Relaxed structures: RbScO2

In RbScO2, every Rb atom was replaced by K or Cs. Each began in the structure of RbScO2, and the atoms and the lattice relaxed within its symmetry.

RbScO2 (P4/nmm), relaxed in PBEsol (VASP):
{"group": "P4/nmm", "origin": 2, "cell": {"a": 3.992, "c": 8.675}, "sites": [["O", "2a", 0.25, 0.75, 0], ["O", "2c", 0.25, 0.25, 0.3016], ["Rb", "2c", 0.25, 0.25, 0.6346], ["Sc", "2c", 0.25, 0.25, 0.0876]]}

RbScO2 (P4/nmm), relaxed in LDA (GPAW):
{"group": "P4/nmm", "origin": 2, "cell": {"a": 3.935, "c": 8.496}, "sites": [["O", "2a", 0.25, 0.75, 0], ["O", "2c", 0.25, 0.25, 0.3034], ["Rb", "2c", 0.25, 0.25, 0.6334], ["Sc", "2c", 0.25, 0.25, 0.0879]]}

RbScO2 (P4/nmm), relaxed in r2SCAN-L (VASP):
{"group": "P4/nmm", "origin": 2, "cell": {"a": 4.01, "c": 8.691}, "sites": [["O", "2a", 0.25, 0.75, 0], ["O", "2c", 0.25, 0.25, 0.302], ["Rb", "2c", 0.25, 0.25, 0.6342], ["Sc", "2c", 0.25, 0.25, 0.0878]]}

RbScO2 (P4/nmm), relaxed in LAK (VASP):
{"group": "P4/nmm", "origin": 2, "cell": {"a": 4.036, "c": 8.814}, "sites": [["O", "2a", 0.25, 0.75, 0], ["O", "2c", 0.25, 0.25, 0.301], ["Rb", "2c", 0.25, 0.25, 0.6308], ["Sc", "2c", 0.25, 0.25, 0.0877]]}

RbScO2 (P4/nmm), relaxed in vdW-DF-cx (SIESTA):
{"group": "P4/nmm", "origin": 2, "cell": {"a": 4.015, "c": 8.624}, "sites": [["O", "2a", 0.25, 0.75, 0], ["O", "2c", 0.25, 0.25, 0.303], ["Rb", "2c", 0.25, 0.25, 0.6378], ["Sc", "2c", 0.25, 0.25, 0.0879]]}

KScO2 (P4/nmm), relaxed in r2SCAN (VASP):
{"group": "P4/nmm", "origin": 2, "cell": {"a": 3.956, "c": 8.498}, "sites": [["K", "2c", 0.25, 0.25, 0.6294], ["O", "2a", 0.25, 0.75, 0], ["O", "2c", 0.25, 0.25, 0.3135], ["Sc", "2c", 0.25, 0.25, 0.0937]]}

KScO2 (P4/nmm), relaxed in PBEsol (VASP):
{"group": "P4/nmm", "origin": 2, "cell": {"a": 3.932, "c": 8.456}, "sites": [["K", "2c", 0.25, 0.25, 0.6301], ["O", "2a", 0.25, 0.75, 0], ["O", "2c", 0.25, 0.25, 0.3138], ["Sc", "2c", 0.25, 0.25, 0.0937]]}

KScO2 (P4/nmm), relaxed in LDA (GPAW):
{"group": "P4/nmm", "origin": 2, "cell": {"a": 3.868, "c": 8.29}, "sites": [["K", "2c", 0.25, 0.25, 0.6295], ["O", "2a", 0.25, 0.75, 0], ["O", "2c", 0.25, 0.25, 0.3161], ["Sc", "2c", 0.25, 0.25, 0.0946]]}

KScO2 (P4/nmm), relaxed in r2SCAN-L (VASP):
{"group": "P4/nmm", "origin": 2, "cell": {"a": 3.95, "c": 8.458}, "sites": [["K", "2c", 0.25, 0.25, 0.6303], ["O", "2a", 0.25, 0.75, 0], ["O", "2c", 0.25, 0.25, 0.3145], ["Sc", "2c", 0.25, 0.25, 0.0938]]}

KScO2 (P4/nmm), relaxed in LAK (VASP):
{"group": "P4/nmm", "origin": 2, "cell": {"a": 3.973, "c": 8.566}, "sites": [["K", "2c", 0.25, 0.25, 0.6271], ["O", "2a", 0.25, 0.75, 0], ["O", "2c", 0.25, 0.25, 0.3141], ["Sc", "2c", 0.25, 0.25, 0.094]]}

KScO2 (P4/nmm), relaxed in vdW-DF-cx (SIESTA):
{"group": "P4/nmm", "origin": 2, "cell": {"a": 3.949, "c": 8.444}, "sites": [["K", "2c", 0.25, 0.25, 0.6329], ["O", "2a", 0.25, 0.75, 0], ["O", "2c", 0.25, 0.25, 0.3145], ["Sc", "2c", 0.25, 0.25, 0.094]]}

CsScO2 (P4/nmm), relaxed in PBEsol (VASP):
{"group": "P4/nmm", "origin": 2, "cell": {"a": 4.029, "c": 9.286}, "sites": [["Cs", "2c", 0.25, 0.25, 0.6391], ["O", "2a", 0.25, 0.75, 0], ["O", "2c", 0.25, 0.25, 0.279], ["Sc", "2c", 0.25, 0.25, 0.0791]]}

CsScO2 (P4/nmm), relaxed in LDA (GPAW):
{"group": "P4/nmm", "origin": 2, "cell": {"a": 3.981, "c": 9.025}, "sites": [["Cs", "2c", 0.25, 0.25, 0.6361], ["O", "2a", 0.25, 0.75, 0], ["O", "2c", 0.25, 0.25, 0.2821], ["Sc", "2c", 0.25, 0.25, 0.0794]]}

CsScO2 (P4/nmm), relaxed in r2SCAN-L (VASP):
{"group": "P4/nmm", "origin": 2, "cell": {"a": 4.061, "c": 9.337}, "sites": [["Cs", "2c", 0.25, 0.25, 0.6405], ["O", "2a", 0.25, 0.75, 0], ["O", "2c", 0.25, 0.25, 0.2771], ["Sc", "2c", 0.25, 0.25, 0.0779]]}

CsScO2 (P4/nmm), relaxed in LAK (VASP):
{"group": "P4/nmm", "origin": 2, "cell": {"a": 4.087, "c": 9.509}, "sites": [["Cs", "2c", 0.25, 0.25, 0.6376], ["O", "2a", 0.25, 0.75, 0], ["O", "2c", 0.25, 0.25, 0.2759], ["Sc", "2c", 0.25, 0.25, 0.0782]]}

CsScO2 (P4/nmm), relaxed in vdW-DF-cx (SIESTA):
{"group": "P4/nmm", "origin": 2, "cell": {"a": 4.065, "c": 9.061}, "sites": [["Cs", "2c", 0.25, 0.25, 0.6407], ["O", "2a", 0.25, 0.75, 0], ["O", "2c", 0.25, 0.25, 0.2846], ["Sc", "2c", 0.25, 0.25, 0.0801]]}

CsScO2 (P4/nmm), held on the lattice of RbScO2, relaxed in r2SCAN (VASP):
{"group": "P4/nmm", "origin": 2, "cell": {"a": 4.021, "c": 8.733}, "sites": [["Cs", "2c", 0.25, 0.25, 0.6358], ["O", "2a", 0.25, 0.75, 0], ["O", "2c", 0.25, 0.25, 0.2917], ["Sc", "2c", 0.25, 0.25, 0.0808]]}

CsScO2 (P4/nmm), held on the lattice of RbScO2, relaxed in PBEsol (VASP):
{"group": "P4/nmm", "origin": 2, "cell": {"a": 3.992, "c": 8.675}, "sites": [["Cs", "2c", 0.25, 0.25, 0.6349], ["O", "2a", 0.25, 0.75, 0], ["O", "2c", 0.25, 0.25, 0.2935], ["Sc", "2c", 0.25, 0.25, 0.0815]]}

CsScO2 (P4/nmm), held on the lattice of RbScO2, relaxed in LDA (GPAW):
{"group": "P4/nmm", "origin": 2, "cell": {"a": 3.935, "c": 8.496}, "sites": [["Cs", "2c", 0.25, 0.25, 0.6345], ["O", "2a", 0.25, 0.75, 0], ["O", "2c", 0.25, 0.25, 0.2943], ["Sc", "2c", 0.25, 0.25, 0.0812]]}

CsScO2 (P4/nmm), held on the lattice of RbScO2, relaxed in r2SCAN-L (VASP):
{"group": "P4/nmm", "origin": 2, "cell": {"a": 4.01, "c": 8.692}, "sites": [["Cs", "2c", 0.25, 0.25, 0.6363], ["O", "2a", 0.25, 0.75, 0], ["O", "2c", 0.25, 0.25, 0.2925], ["Sc", "2c", 0.25, 0.25, 0.0807]]}

CsScO2 (P4/nmm), held on the lattice of RbScO2, relaxed in LAK (VASP):
{"group": "P4/nmm", "origin": 2, "cell": {"a": 4.036, "c": 8.819}, "sites": [["Cs", "2c", 0.25, 0.25, 0.6341], ["O", "2a", 0.25, 0.75, 0], ["O", "2c", 0.25, 0.25, 0.2912], ["Sc", "2c", 0.25, 0.25, 0.0808]]}

CsScO2 (P4/nmm), held on the lattice of RbScO2, relaxed in vdW-DF-cx (SIESTA):
{"group": "P4/nmm", "origin": 2, "cell": {"a": 4.015, "c": 8.624}, "sites": [["Cs", "2c", 0.25, 0.25, 0.6385], ["O", "2a", 0.25, 0.75, 0], ["O", "2c", 0.25, 0.25, 0.2951], ["Sc", "2c", 0.25, 0.25, 0.0819]]}
